Relaxed structures: Cu2ZnSnSe4

Biaxial strain was applied to Cu2ZnSnSe4 in the (100) plane. Positive strain is tensile. The atoms and the rest of the lattice relaxed, so that the only stress is the imposed one.

Cu2ZnSnSe4 (I-42m), +0.5% biaxial strain in the (100) plane, relaxed in PBE:
{"group": "I222", "cell": {"a": 5.728, "b": 5.792, "c": 11.582}, "sites": [["Cu", "4j", 0, 0.5, 0.2502], ["Se", "8k", 0.2405, 0.241, 0.8649], ["Sn", "2c", 0, 0, 0.5], ["Zn", "2a", 0, 0, 0]]}

Cu2ZnSnSe4 (I-42m), +1% biaxial strain in the (100) plane, relaxed in PBE:
{"group": "I222", "cell": {"a": 5.692, "b": 5.821, "c": 11.64}, "sites": [["Cu", "4j", 0, 0.5, 0.2504], ["Se", "8k", 0.2403, 0.2412, 0.865], ["Sn", "2c", 0, 0, 0.5], ["Zn", "2a", 0, 0, 0]]}

Cu2ZnSnSe4 (I-42m), +1.5% biaxial strain in the (100) plane, relaxed in PBE:
{"group": "I222", "cell": {"a": 5.657, "b": 5.85, "c": 11.697}, "sites": [["Cu", "4j", 0, 0.5, 0.2506], ["Se", "8k", 0.2401, 0.2415, 0.8652], ["Sn", "2c", 0, 0, 0.5], ["Zn", "2a", 0, 0, 0]]}

Cu2ZnSnSe4 (I-42m), +1.5% biaxial strain in the (100) plane, other dimensions held, relaxed in PBE:
{"group": "I222", "cell": {"a": 5.763, "b": 5.85, "c": 11.697}, "sites": [["Cu", "4j", 0, 0.5, 0.2502], ["Se", "8k", 0.241, 0.2416, 0.8651], ["Sn", "2c", 0, 0, 0.5], ["Zn", "2a", 0, 0, 0]]}
